Relaxed structures: Ga4NP2Sb

In Ga4NP2Sb, one Sb atom in 4 was replaced by Se or Te. All runs used one cell of 32 atoms, in which the atoms and the lattice relaxed.

Ga4NP2Sb (Pmm2), relaxed in PBEsol (our DFT code):
{"group": "Pmm2", "cell": {"a": 3.697, "b": 3.861, "c": 10.868}, "sites": [["Ga", "1a", 0, 0, 0.0636], ["Ga", "1a", 0, 0, 0.4816], ["Ga", "1d", 0.5, 0.5, 0.2289], ["Ga", "1d", 0.5, 0.5, 0.7361], ["N", "1b", 0, 0.5, 0.1412], ["P", "1b", 0, 0.5, 0.6063], ["P", "1c", 0.5, 0, 0.352], ["Sb", "1c", 0.5, 0, 0.8901]]}

Ga4NP2Sb (Pmm2), relaxed in SOGGA11 (VASP):
{"group": "Pmm2", "cell": {"a": 3.672, "b": 3.911, "c": 10.911}, "sites": [["Ga", "1a", 0, 0, 0.0725], ["Ga", "1a", 0, 0, 0.4807], ["Ga", "1d", 0.5, 0.5, 0.2269], ["Ga", "1d", 0.5, 0.5, 0.7356], ["N", "1b", 0, 0.5, 0.141], ["P", "1b", 0, 0.5, 0.6036], ["P", "1c", 0.5, 0, 0.3487], ["Sb", "1c", 0.5, 0, 0.8909]]}

Ga4NP2Sb (Pmm2), relaxed in r2SCAN+SOC (our DFT code):
{"group": "Pmm2", "cell": {"a": 3.809, "b": 3.829, "c": 10.709}, "sites": [["Ga", "1a", 0, 0, 0.0546], ["Ga", "1a", 0, 0, 0.4812], ["Ga", "1d", 0.5, 0.5, 0.2272], ["Ga", "1d", 0.5, 0.5, 0.7374], ["N", "1b", 0, 0.5, 0.142], ["P", "1b", 0, 0.5, 0.6096], ["P", "1c", 0.5, 0, 0.3536], ["Sb", "1c", 0.5, 0, 0.8943]]}

Ga4NP2Sb (Pmm2), relaxed in HSE06 (our DFT code):
{"group": "Pmm2", "cell": {"a": 3.821, "b": 3.829, "c": 10.699}, "sites": [["Ga", "1a", 0, 0, 0.0543], ["Ga", "1a", 0, 0, 0.4811], ["Ga", "1d", 0.5, 0.5, 0.2261], ["Ga", "1d", 0.5, 0.5, 0.7382], ["N", "1b", 0, 0.5, 0.1417], ["P", "1b", 0, 0.5, 0.6101], ["P", "1c", 0.5, 0, 0.3533], ["Sb", "1c", 0.5, 0, 0.8952]]}

Se substituting for Sb in Ga4NP2Sb (Pmm2), 1 in 4, relaxed in r2SCAN (our DFT code):
{"group": "Fmm2", "cell": {"a": 7.622, "b": 15.134, "c": 21.471}, "sites": [["Ga", "8b", 0.25, 0.25, 0.2445], ["Ga", "8b", 0.25, 0.25, 0.4875], ["Ga", "8c", 0, 0.1221, 0.403], ["Ga", "8c", 0, 0.1242, 0.6166], ["Ga", "8c", 0, 0.125, 0.1151], ["Ga", "8c", 0, 0.1267, 0.9028], ["Ga", "8d", 0.2479, 0, 0.2446], ["Ga", "8d", 0.2491, 0, 0.4886], ["N", "16e", 0.2474, 0.1226, 0.4444], ["P", "4a", 0, 0, 0.0516], ["P", "4a", 0, 0, 0.5527], ["P", "8c", 0, 0.2496, 0.5516], ["P", "16e", 0.2476, 0.1252, 0.1804], ["Sb", "4a", 0, 0, 0.823], ["Sb", "8c", 0, 0.2465, 0.3226], ["Se", "4a", 0, 0, 0.3194]]}

Se substituting for Sb in Ga4NP2Sb (Pmm2), 1 in 4, relaxed in PBEsol (our DFT code):
{"group": "Fmm2", "cell": {"a": 7.601, "b": 15.099, "c": 21.419}, "sites": [["Ga", "8b", 0.25, 0.25, 0.2443], ["Ga", "8b", 0.25, 0.25, 0.487], ["Ga", "8c", 0, 0.122, 0.4032], ["Ga", "8c", 0, 0.1242, 0.6165], ["Ga", "8c", 0, 0.1252, 0.1148], ["Ga", "8c", 0, 0.1266, 0.9035], ["Ga", "8d", 0.2477, 0, 0.2447], ["Ga", "8d", 0.2492, 0, 0.4884], ["N", "16e", 0.2477, 0.1226, 0.4445], ["P", "4a", 0, 0, 0.0515], ["P", "4a", 0, 0, 0.5526], ["P", "8c", 0, 0.2495, 0.5514], ["P", "16e", 0.2475, 0.1251, 0.1804], ["Sb", "4a", 0, 0, 0.8233], ["Sb", "8c", 0, 0.2468, 0.3228], ["Se", "4a", 0, 0, 0.3197]]}

Se substituting for Sb in Ga4NP2Sb (Pmm2), 1 in 4, relaxed in SOGGA11 (VASP):
{"group": "Fmm2", "cell": {"a": 7.619, "b": 15.164, "c": 21.437}, "sites": [["Ga", "8b", 0.25, 0.25, 0.2429], ["Ga", "8b", 0.25, 0.25, 0.4851], ["Ga", "8c", 0, 0.1215, 0.4059], ["Ga", "8c", 0, 0.1231, 0.6165], ["Ga", "8c", 0, 0.1259, 0.1133], ["Ga", "8c", 0, 0.1269, 0.906], ["Ga", "8d", 0.2431, 0, 0.2458], ["Ga", "8d", 0.2495, 0, 0.4865], ["N", "16e", 0.248, 0.1231, 0.4449], ["P", "4a", 0, 0, 0.0501], ["P", "4a", 0, 0, 0.5511], ["P", "8c", 0, 0.2482, 0.5504], ["P", "16e", 0.246, 0.1241, 0.18], ["Sb", "4a", 0, 0, 0.8241], ["Sb", "8c", 0, 0.2463, 0.3237], ["Se", "4a", 0, 0, 0.3231]]}

Se substituting for Sb in Ga4NP2Sb (Pmm2), 1 in 4, relaxed in r2SCAN+SOC (our DFT code):
{"group": "Fmm2", "cell": {"a": 7.622, "b": 15.13, "c": 21.474}, "sites": [["Ga", "8b", 0.25, 0.25, 0.0124], ["Ga", "8b", 0.25, 0.25, 0.2555], ["Ga", "8c", 0, 0.1221, 0.597], ["Ga", "8c", 0, 0.1242, 0.3834], ["Ga", "8c", 0, 0.1251, 0.8849], ["Ga", "8c", 0, 0.1266, 0.0972], ["Ga", "8d", 0.248, 0, 0.7554], ["Ga", "8d", 0.2491, 0, 0.5113], ["N", "16e", 0.2475, 0.1226, 0.5556], ["P", "4a", 0, 0, 0.4473], ["P", "4a", 0, 0, 0.9484], ["P", "8c", 0, 0.2496, 0.4484], ["P", "16e", 0.2476, 0.1252, 0.8196], ["Sb", "4a", 0, 0, 0.177], ["Sb", "8c", 0, 0.2464, 0.6774], ["Se", "4a", 0, 0, 0.6807]]}

Se substituting for Sb in Ga4NP2Sb (Pmm2), 1 in 4, relaxed in HSE06 (our DFT code):
{"group": "Fmm2", "cell": {"a": 7.631, "b": 15.132, "c": 21.512}, "sites": [["Ga", "8b", 0.25, 0.25, 0.0128], ["Ga", "8b", 0.25, 0.25, 0.2551], ["Ga", "8c", 0, 0.1218, 0.5967], ["Ga", "8c", 0, 0.1243, 0.3833], ["Ga", "8c", 0, 0.1251, 0.885], ["Ga", "8c", 0, 0.1266, 0.097], ["Ga", "8d", 0.2479, 0, 0.7553], ["Ga", "8d", 0.2489, 0, 0.5117], ["N", "16e", 0.2476, 0.1226, 0.5557], ["P", "4a", 0, 0, 0.4474], ["P", "4a", 0, 0, 0.9486], ["P", "8c", 0, 0.2496, 0.4486], ["P", "16e", 0.2476, 0.1253, 0.8195], ["Sb", "4a", 0, 0, 0.177], ["Sb", "8c", 0, 0.2463, 0.6771], ["Se", "4a", 0, 0, 0.6809]]}

Te substituting for Sb in Ga4NP2Sb (Pmm2), 1 in 4, relaxed in r2SCAN (our DFT code):
{"group": "Fmm2", "cell": {"a": 7.672, "b": 15.224, "c": 21.527}, "sites": [["Ga", "8b", 0.25, 0.25, 0.2449], ["Ga", "8b", 0.25, 0.25, 0.4883], ["Ga", "8c", 0, 0.1248, 0.1151], ["Ga", "8c", 0, 0.1253, 0.6153], ["Ga", "8c", 0, 0.1257, 0.9031], ["Ga", "8c", 0, 0.1273, 0.4059], ["Ga", "8d", 0.2408, 0, 0.7409], ["Ga", "8d", 0.2497, 0, 0.4889], ["N", "16e", 0.2481, 0.1235, 0.4456], ["P", "4a", 0, 0, 0.0518], ["P", "4a", 0, 0, 0.5524], ["P", "8c", 0, 0.2497, 0.0514], ["P", "16e", 0.2495, 0.1264, 0.1794], ["Sb", "4a", 0, 0, 0.8227], ["Sb", "8c", 0, 0.2486, 0.3229], ["Te", "4a", 0, 0, 0.3198]]}

Te substituting for Sb in Ga4NP2Sb (Pmm2), 1 in 4, relaxed in PBEsol (our DFT code):
{"group": "Fmm2", "cell": {"a": 7.653, "b": 15.184, "c": 21.458}, "sites": [["Ga", "8b", 0.25, 0.25, 0.0122], ["Ga", "8b", 0.25, 0.25, 0.255], ["Ga", "8c", 0, 0.125, 0.885], ["Ga", "8c", 0, 0.1254, 0.3849], ["Ga", "8c", 0, 0.1257, 0.0962], ["Ga", "8c", 0, 0.127, 0.5938], ["Ga", "8d", 0.2405, 0, 0.2591], ["Ga", "8d", 0.2499, 0, 0.5113], ["N", "16e", 0.2485, 0.1234, 0.5543], ["P", "4a", 0, 0, 0.4479], ["P", "4a", 0, 0, 0.9483], ["P", "8c", 0, 0.2497, 0.9489], ["P", "16e", 0.2496, 0.1266, 0.8207], ["Sb", "4a", 0, 0, 0.1769], ["Sb", "8c", 0, 0.2486, 0.6768], ["Te", "4a", 0, 0, 0.6803]]}

Te substituting for Sb in Ga4NP2Sb (Pmm2), 1 in 4, relaxed in SOGGA11 (VASP):
{"group": "Fmm2", "cell": {"a": 7.693, "b": 15.241, "c": 21.421}, "sites": [["Ga", "8b", 0.25, 0.25, 0.0147], ["Ga", "8b", 0.25, 0.25, 0.2546], ["Ga", "8c", 0, 0.1252, 0.5907], ["Ga", "8c", 0, 0.1252, 0.0931], ["Ga", "8c", 0, 0.1255, 0.886], ["Ga", "8c", 0, 0.1257, 0.3857], ["Ga", "8d", 0.2418, 0, 0.2596], ["Ga", "8d", 0.2499, 0, 0.0129], ["N", "16e", 0.2486, 0.1231, 0.5538], ["P", "4a", 0, 0, 0.4489], ["P", "4a", 0, 0, 0.9493], ["P", "8c", 0, 0.2498, 0.9508], ["P", "16e", 0.2492, 0.1271, 0.8213], ["Sb", "4a", 0, 0, 0.1764], ["Sb", "8c", 0, 0.248, 0.6748], ["Te", "4a", 0, 0, 0.6796]]}

Te substituting for Sb in Ga4NP2Sb (Pmm2), 1 in 4, relaxed in r2SCAN+SOC (our DFT code):
{"group": "Fmm2", "cell": {"a": 7.672, "b": 15.22, "c": 21.526}, "sites": [["Ga", "8b", 0.25, 0.25, 0.0117], ["Ga", "8b", 0.25, 0.25, 0.255], ["Ga", "8c", 0, 0.1249, 0.8848], ["Ga", "8c", 0, 0.1253, 0.3847], ["Ga", "8c", 0, 0.1257, 0.0969], ["Ga", "8c", 0, 0.1272, 0.5941], ["Ga", "8d", 0.2407, 0, 0.2591], ["Ga", "8d", 0.2497, 0, 0.5111], ["N", "16e", 0.2481, 0.1235, 0.5544], ["P", "4a", 0, 0, 0.4477], ["P", "4a", 0, 0, 0.9482], ["P", "8c", 0, 0.2496, 0.9486], ["P", "16e", 0.2496, 0.1264, 0.8206], ["Sb", "4a", 0, 0, 0.1773], ["Sb", "8c", 0, 0.2485, 0.6771], ["Te", "4a", 0, 0, 0.6803]]}

Te substituting for Sb in Ga4NP2Sb (Pmm2), 1 in 4, relaxed in HSE06 (our DFT code):
{"group": "Fmm2", "cell": {"a": 7.682, "b": 15.223, "c": 21.553}, "sites": [["Ga", "8b", 0.25, 0.25, 0.2453], ["Ga", "8b", 0.25, 0.25, 0.4879], ["Ga", "8c", 0, 0.1248, 0.1151], ["Ga", "8c", 0, 0.1253, 0.6153], ["Ga", "8c", 0, 0.1258, 0.9034], ["Ga", "8c", 0, 0.1271, 0.4062], ["Ga", "8d", 0.2408, 0, 0.7412], ["Ga", "8d", 0.2496, 0, 0.4885], ["N", "16e", 0.2479, 0.1236, 0.4454], ["P", "4a", 0, 0, 0.0516], ["P", "4a", 0, 0, 0.5521], ["P", "8c", 0, 0.2497, 0.0511], ["P", "16e", 0.2496, 0.1265, 0.1794], ["Sb", "4a", 0, 0, 0.8229], ["Sb", "8c", 0, 0.2484, 0.3231], ["Te", "4a", 0, 0, 0.3198]]}
